Monoclinic GaAl6P7 from first principles

The starting structure is that of AlP (F-43m), with 1/7 of the Al replaced by Ga in one ordered arrangement.

Method
r2SCAN: meta-GGA DFT (our DFT code), gave the structure
PBE0: hybrid DFT (our DFT code), at the r2SCAN geometry
PBEsol: plane-wave DFT (VASP), relaxed for itself

Computing times, on virtual CPUs of a shared Intel Xeon (Granite Rapids) server
Method | k-points | One run
r2SCAN (our DFT code) | 6×6×3 | 3.5 min on 1 CPU
r2SCAN (VASP) | 6×6×3 | not given
PBEsol (VASP) | 6×6×3 | not given
mBJ (VASP) | 6×6×3 | not given
PBE0 (our DFT code) | 4×4×2 | 20 min on 1 CPU
One run is the wall time to compute the 14-atom cell from scratch, at fixed geometry with those k-points, plus any analysis of its bands, orbitals and charges, which differs between methods.

The formation energy's elemental references include orthorhombic P.

Properties
Band gap (eV): r2SCAN gives 1.92, PBE0 gives 2.95, PBEsol gives 1.45
Formation energy (eV/atom): r2SCAN gives −0.715, PBEsol gives −0.548
Volume per atom (Å³): r2SCAN gives 20.52, PBEsol gives 20.42
Harmonic-mean hole mass (m_e): r2SCAN gives 0.34, PBEsol gives 0.32

In r2SCAN the gap is indirect; the valence edge is mainly P p; the conduction edge is mainly Al p and P s.

Stability
At 0 K, the machine-learned potential MACE-MPA-0+D3(BJ) finds no imaginary vibration in a supercell of 28 atoms.

Structure
The crystal is monoclinic, Cm (No. 8), with a = 16.868 Å, b = 3.874 Å, c = 9.482 Å, β = 112.0°. Its sites are Al 2a (0.9999, 0, 0.000), 2a (0.7142, 0, 0.142), 2a (0.4285, 0, 0.286), 2a (0.1431, 0, 0.429), 2a (0.8571, 0, 0.572), 2a (0.5717, 0, 0.715); P 2a (0.5712, 0, 0.964), 2a (0.2856, 0, 0.107), 2a (0, 0, 0.250), 2a (0.7144, 0, 0.393), 2a (0.4286, 0, 0.536), 2a (0.1430, 0, 0.679), 2a (0.8571, 0, 0.821); Ga 2a (0.2857, 0, 0.857). Al has 4 P at 2.37 Å; Ga has 4 P at 2.37 Å.